Crystal record: CaNiV2O7 (Pmmn)

The starting structure is that of SrV3O7 (Pmmn), with the V on one of its sites replaced by Ni, and Sr replaced by Ca.

Method
VASP relaxed the atoms and the lattice in PBE+U, with PBE PAW potentials (O, Ca_pv, V_pv, Ni_pv), a 520 eV cutoff, Gaussian smearing of 0.05 eV, U = 3.25 eV on V d, U = 6.2 eV on Ni d and 5×2×4 k-points along the computed cell's own vectors. r2SCAN was run once at that geometry, with no U, from the same starting spins. The spins are collinear and spin–orbit coupling is left out, so no moment has an orbital part. An atom's moment is the part within a sphere round it, so the atoms' moments needn't add up to the cell's. In a test, such moments on V to Ni lay typically 0.2 to 0.4 μB from measured ordered moments. In a test, a search of spin orders like the one below ended with antiparallel spins for three in four known antiferromagnets, and with parallel ones for seven in eight ferromagnets.

Computing times, on virtual CPUs of a shared Intel Xeon server
Method | k-points | Work | Runs | Total CPU time
PBE+U (VASP) | 5×2×4 | 1 cell of 22 atoms, relaxed | 17 | 30 h
r2SCAN (VASP) | 5×2×4 | 1 cell of 22 atoms, fixed geometry | 1 | 63 min
A total includes any relaxation, mostly from another method's geometry, and further runs for band edges, spin states, other properties or references, whose cells and meshes can differ.

A machine-learned potential finds that the relaxed structure, once disturbed, distorts and gains about 18 meV per atom or more. In a metal, r2SCAN tends to overstate moments. The PBE+U formation energy is against the pure elements, each relaxed by the same method but with no U on V or Ni. It includes the fitted corrections of Wang et al. (2021) that the Materials Project uses: −0.687 eV for each O, −1.700 eV for each V and −2.541 eV for each Ni. In a test on known compounds, such values lay typically 0.05 eV per atom from measured enthalpies, and over 0.18 in one case of ten. It doesn't show whether the crystal is stable against other compounds.

Structure
The crystal is orthorhombic (Pmmn). Its 22-atom cell in fractional coordinates:
a, b, c = 5.157, 10.866, 5.144 Å; α, β, γ = 90°, 90°, 90°
O 0.5 0 0.5386
O 0 0.5 0.4614
O 0 0.1904 0.5756
O 0.5 0.3096 0.4244
O 0.5 0.6904 0.4244
O 0 0.8096 0.5756
O 0.7465 0.1355 0.0466
O 0.2465 0.3645 0.9534
O 0.7535 0.6355 0.9534
O 0.2535 0.8645 0.0466
O 0.7535 0.3645 0.9534
O 0.2535 0.1355 0.0466
O 0.7465 0.8645 0.0466
O 0.2465 0.6355 0.9534
Ca 0 0 0.3586
Ca 0.5 0.5 0.6414
V 0.5 0.2673 0.1177
V 0.5 0.7327 0.1177
V 0 0.2327 0.8823
V 0 0.7673 0.8823
Ni 0.5 0 0.9061
Ni 0 0.5 0.0939

Spin moments in μB, in the same order of atoms:
PBE+U: 0.48 0.48 0.04 0.04 0.04 0.04 0.04 0.04 0.04 0.04 0.04 0.04 0.04 0.04 0.00 0.00 −0.33 −0.33 −0.33 −0.33 1.80 1.80
r2SCAN: 0.70 0.70 0.06 0.06 0.06 0.06 0.05 0.05 0.05 0.05 0.05 0.05 0.05 0.05 −0.01 −0.01 −0.47 −0.47 −0.47 −0.47 1.74 1.74

Results
Property | Method and value
Net spin moment of the 22-atom cell | PBE+U gives 4.00 μB, r2SCAN gives 4.00 μB
Formation energy | PBE+U gives −2.219 eV/atom
Volume | PBE+U gives 13.10 Å³ per atom

In PBE+U the state given has antiparallel spins that don't cancel, and no gap or one of under 0.1 eV. Its spins started with sizes of 3 μB on V and 1 μB on Ni. The crystal was first relaxed from a start with parallel spins, and two other patterns of signs were then tried at that geometry. The lower lay 4 meV per atom of Ni or V below the first state, so it was relaxed in its turn and is the one given. The first had parallel spins, with a net moment of 6.53 μB for this cell. So small a difference leaves the true order open. The relaxation kept the symmetry of the atoms and their starting spins. Any distortions of under 0.02 Å were then averaged out.